Relaxed structures: Sc2PdSb3

Biaxial strain was applied to Sc2PdSb3 in the (001) plane. Positive strain is tensile. The atoms and the rest of the lattice relaxed, so that the only stress is the imposed one.

Sc2PdSb3 (P-4m2), relaxed in SCAN+rVV10 (VASP):
{"group": "P-4m2", "cell": {"a": 3.892, "c": 8.822}, "sites": [["Pd", "1a", 0, 0, 0], ["Sb", "1b", 0.5, 0.5, 0], ["Sb", "2g", 0, 0.5, 0.611], ["Sc", "2g", 0, 0.5, 0.2566]]}

Sc2PdSb3 (P-4m2), -1.5% biaxial strain in the (001) plane, relaxed in r2SCAN (VASP):
{"group": "P-4m2", "cell": {"a": 3.866, "c": 9.002}, "sites": [["Pd", "1a", 0, 0, 0], ["Sb", "1b", 0.5, 0.5, 0], ["Sb", "2g", 0, 0.5, 0.61], ["Sc", "2g", 0, 0.5, 0.258]]}

Sc2PdSb3 (P-4m2), -1.5% biaxial strain in the (001) plane, relaxed in PBEsol (VASP):
{"group": "P-4m2", "cell": {"a": 3.825, "c": 8.883}, "sites": [["Pd", "1a", 0, 0, 0], ["Sb", "1b", 0.5, 0.5, 0], ["Sb", "2g", 0, 0.5, 0.6084], ["Sc", "2g", 0, 0.5, 0.256]]}

Sc2PdSb3 (P-4m2), -1.5% biaxial strain in the (001) plane, relaxed in SCAN+rVV10 (VASP):
{"group": "P-4m2", "cell": {"a": 3.833, "c": 8.972}, "sites": [["Pd", "1a", 0, 0, 0], ["Sb", "1b", 0.5, 0.5, 0], ["Sb", "2g", 0, 0.5, 0.6068], ["Sc", "2g", 0, 0.5, 0.2551]]}

Sc2PdSb3 (P-4m2), -0.75% biaxial strain in the (001) plane, relaxed in r2SCAN (VASP):
{"group": "P-4m2", "cell": {"a": 3.895, "c": 8.94}, "sites": [["Pd", "1a", 0, 0, 0], ["Sb", "1b", 0.5, 0.5, 0], ["Sb", "2g", 0, 0.5, 0.6123], ["Sc", "2g", 0, 0.5, 0.2587]]}

Sc2PdSb3 (P-4m2), -0.75% biaxial strain in the (001) plane, relaxed in PBEsol (VASP):
{"group": "P-4m2", "cell": {"a": 3.854, "c": 8.815}, "sites": [["Pd", "1a", 0, 0, 0], ["Sb", "1b", 0.5, 0.5, 0], ["Sb", "2g", 0, 0.5, 0.6105], ["Sc", "2g", 0, 0.5, 0.2565]]}

Sc2PdSb3 (P-4m2), -0.75% biaxial strain in the (001) plane, relaxed in SCAN+rVV10 (VASP):
{"group": "P-4m2", "cell": {"a": 3.863, "c": 8.902}, "sites": [["Pd", "1a", 0, 0, 0], ["Sb", "1b", 0.5, 0.5, 0], ["Sb", "2g", 0, 0.5, 0.6086], ["Sc", "2g", 0, 0.5, 0.2555]]}

Sc2PdSb3 (P-4m2), +0.75% biaxial strain in the (001) plane, relaxed in r2SCAN (VASP):
{"group": "P-4m2", "cell": {"a": 3.954, "c": 8.814}, "sites": [["Pd", "1a", 0, 0, 0], ["Sb", "1b", 0.5, 0.5, 0], ["Sb", "2g", 0, 0.5, 0.6171], ["Sc", "2g", 0, 0.5, 0.2603]]}

Sc2PdSb3 (P-4m2), +0.75% biaxial strain in the (001) plane, relaxed in PBEsol (VASP):
{"group": "P-4m2", "cell": {"a": 3.912, "c": 8.668}, "sites": [["Pd", "1a", 0, 0, 0], ["Sb", "1b", 0.5, 0.5, 0], ["Sb", "2g", 0, 0.5, 0.6156], ["Sc", "2g", 0, 0.5, 0.2578]]}

Sc2PdSb3 (P-4m2), +0.75% biaxial strain in the (001) plane, relaxed in SCAN+rVV10 (VASP):
{"group": "P-4m2", "cell": {"a": 3.921, "c": 8.757}, "sites": [["Pd", "1a", 0, 0, 0], ["Sb", "1b", 0.5, 0.5, 0], ["Sb", "2g", 0, 0.5, 0.6131], ["Sc", "2g", 0, 0.5, 0.2567]]}

Sc2PdSb3 (P-4m2), +1.5% biaxial strain in the (001) plane, relaxed in r2SCAN (VASP):
{"group": "P-4m2", "cell": {"a": 3.983, "c": 8.743}, "sites": [["Pd", "1a", 0, 0, 0], ["Sb", "1b", 0.5, 0.5, 0], ["Sb", "2g", 0, 0.5, 0.6202], ["Sc", "2g", 0, 0.5, 0.2615]]}

Sc2PdSb3 (P-4m2), +1.5% biaxial strain in the (001) plane, relaxed in PBEsol (VASP):
{"group": "P-4m2", "cell": {"a": 3.941, "c": 8.579}, "sites": [["Pd", "1a", 0, 0, 0], ["Sb", "1b", 0.5, 0.5, 0], ["Sb", "2g", 0, 0.5, 0.6188], ["Sc", "2g", 0, 0.5, 0.2583]]}

Sc2PdSb3 (P-4m2), +1.5% biaxial strain in the (001) plane, relaxed in SCAN+rVV10 (VASP):
{"group": "P-4m2", "cell": {"a": 3.95, "c": 8.673}, "sites": [["Pd", "1a", 0, 0, 0], ["Sb", "1b", 0.5, 0.5, 0], ["Sb", "2g", 0, 0.5, 0.6153], ["Sc", "2g", 0, 0.5, 0.2562]]}

Sc2PdSb3 (P-4m2), +1.5% biaxial strain in the (001) plane, other dimensions held, relaxed in r2SCAN (VASP):
{"group": "P-4m2", "cell": {"a": 3.983, "c": 8.878}, "sites": [["Pd", "1a", 0, 0, 0], ["Sb", "1b", 0.5, 0.5, 0], ["Sb", "2g", 0, 0.5, 0.618], ["Sc", "2g", 0, 0.5, 0.2607]]}

Sc2PdSb3 (P-4m2), +1.5% biaxial strain in the (001) plane, other dimensions held, relaxed in PBEsol (VASP):
{"group": "P-4m2", "cell": {"a": 3.941, "c": 8.743}, "sites": [["Pd", "1a", 0, 0, 0], ["Sb", "1b", 0.5, 0.5, 0], ["Sb", "2g", 0, 0.5, 0.6158], ["Sc", "2g", 0, 0.5, 0.2577]]}
